Relaxed structures: Hf3Zr2N5

One point defect at a time was put into Hf3Zr2N5: N vacancy (site 3 of 5); Zr vacancy (site 1 of 2). The perfect cell has 30 atoms. Its lattice was held, and the atoms relaxed.

Hf3Zr2N5 (Cm), relaxed in r2SCAN:
{"group": "Cm", "cell": {"a": 6.021, "b": 3.48, "c": 14.336, "beta": 97.94}, "sites": [["Hf", "2a", 0.1, 0.5, 0.8002], ["Hf", "2a", 0.2005, 0, 0.6018], ["Hf", "2a", 0.4992, 0.5, 0.998], ["N", "2a", 0.0487, 0, 0.1457], ["N", "2a", 0.1499, 0.5, 0.9495], ["N", "2a", 0.2505, 0, 0.7511], ["N", "2a", 0.3517, 0.5, 0.5543], ["N", "2a", 0.45, 0, 0.3494], ["Zr", "2a", 0.3004, 0.5, 0.4014], ["Zr", "2a", 0.3992, 0, 0.1986]]}

A neutral N vacancy (site 3 of 5) in Hf3Zr2N5 (Cm), 30-atom cell, relaxed in r2SCAN:
29
Lattice="-0.0025 -6.0255 0.0028 5.217 3.015 0.0028 -1.7268 0.997 14.1962" pbc="T T T"
N 1.721 -3.022 2.065
N 0.022 -0.013 2.05
N 3.478 0.02 2.065
Zr -0.027 -4.039 2.813
Zr 1.764 -1.018 2.82
Zr 3.485 2.043 2.813
N 0.031 -4.009 4.95
N 1.715 -0.99 4.954
N 3.487 1.978 4.95
Zr 3.48 -2.009 5.56
Zr 0.005 -2.017 5.743
Zr 1.749 1.004 5.743
N 0.009 -2.006 7.873
N 1.742 0.995 7.873
Hf 1.675 -3.06 8.595
Hf 0.064 -0.037 8.596
Hf 3.488 0.08 8.595
N 1.711 -3.035 10.727
N 0.043 -0.025 10.725
N 3.484 0.036 10.727
Hf -0.037 -4.046 11.324
Hf 1.79 -1.033 11.327
Hf 3.486 2.055 11.324
N 0.021 -4.017 13.464
N 1.734 -1.001 13.466
N 3.489 1.991 13.464
Hf 3.486 -2.013 14.145
Hf 0.008 -2.018 14.178
Hf 1.752 1.002 14.178

A neutral N vacancy (site 3 of 5) in Hf3Zr2N5 (Cm), 30-atom cell, relaxed in PBEsol:
29
Lattice="-0.0023 -5.9915 0.0025 5.1876 2.9978 0.0025 -1.7184 0.9921 14.1052" pbc="T T T"
N 1.714 -3.005 2.059
N 0.019 -0.011 2.052
N 3.459 0.018 2.059
Zr -0.019 -4.01 2.801
Zr 1.748 -1.009 2.805
Zr 3.463 2.021 2.801
N 0.022 -3.99 4.924
N 1.713 -0.989 4.926
N 3.466 1.976 4.924
Zr 3.46 -1.998 5.55
Zr 0.004 -2.005 5.701
Zr 1.738 0.999 5.701
N 0.006 -1.995 7.826
N 1.731 0.992 7.826
Hf 1.685 -3.03 8.522
Hf 0.045 -0.026 8.524
Hf 3.466 0.056 8.522
N 1.71 -3.013 10.637
N 0.033 -0.019 10.636
N 3.465 0.026 10.637
Hf -0.024 -4.016 11.254
Hf 1.767 -1.02 11.255
Hf 3.465 2.029 11.254
N 0.014 -3.996 13.38
N 1.731 -0.999 13.378
N 3.468 1.986 13.38
Hf 0.008 -2.004 14.085
Hf 3.466 -2.001 14.069
Hf 1.74 0.995 14.085

A neutral Zr vacancy (site 1 of 2) in Hf3Zr2N5 (Cm), 30-atom cell, relaxed in r2SCAN:
29
Lattice="-0.0025 -6.0255 0.0028 5.217 3.015 0.0028 -1.7268 0.997 14.1962" pbc="T T T"
N 1.767 -2.992 2.08
N -0.036 0.021 2.074
N 3.475 -0.034 2.08
Zr 0.04 -3.991 2.819
Zr 1.693 -0.978 2.815
Zr 3.477 1.961 2.819
N 0.241 -3.873 4.864
N 1.493 -0.862 4.863
N 3.475 1.728 4.864
Zr -0.003 -2.006 5.638
Zr 1.736 1.005 5.638
N 0.003 -2.019 7.822
N 1.75 1.006 7.822
N 3.499 -2.02 8.059
Hf 1.771 -2.998 8.593
Hf 0.008 -0.005 8.594
Hf 3.481 -0.035 8.593
N 1.738 -3.03 10.694
N 0.019 -0.011 10.695
N 3.493 0.01 10.694
Hf 0.002 -4.028 11.385
Hf 1.76 -1.016 11.368
Hf 3.49 2.013 11.385
N 0.009 -4.02 13.493
N 1.748 -1.009 13.49
N 3.486 2.003 13.493
Hf 0.013 -2.011 14.178
Hf 3.483 -2.011 14.181
Hf 1.748 0.995 14.178

A neutral Zr vacancy (site 1 of 2) in Hf3Zr2N5 (Cm), 30-atom cell, relaxed in PBEsol:
29
Lattice="-0.0023 -5.9915 0.0025 5.1876 2.9978 0.0025 -1.7184 0.9921 14.1052" pbc="T T T"
N 1.747 -2.983 2.069
N -0.025 0.015 2.065
N 3.457 -0.022 2.069
Zr 0.028 -3.976 2.805
Zr 1.696 -0.979 2.799
Zr 3.457 1.964 2.805
N 0.235 -3.855 4.835
N 1.494 -0.863 4.831
N 3.456 1.724 4.835
Zr -0.001 -1.995 5.612
Zr 1.727 0.998 5.612
N 0.006 -2.005 7.78
N 1.739 0.998 7.78
N 3.474 -2.006 7.99
Hf 1.758 -2.986 8.528
Hf 0.001 -0.001 8.53
Hf 3.465 -0.029 8.528
N 1.726 -3.009 10.621
N 0.02 -0.012 10.622
N 3.469 0.01 10.621
Hf 0 -4.004 11.307
Hf 1.749 -1.01 11.3
Hf 3.468 2.002 11.307
N 0.007 -3.997 13.403
N 1.737 -1.003 13.407
N 3.465 1.993 13.403
Hf 0.008 -2.001 14.087
Hf 3.465 -2.001 14.091
Hf 1.737 0.993 14.087
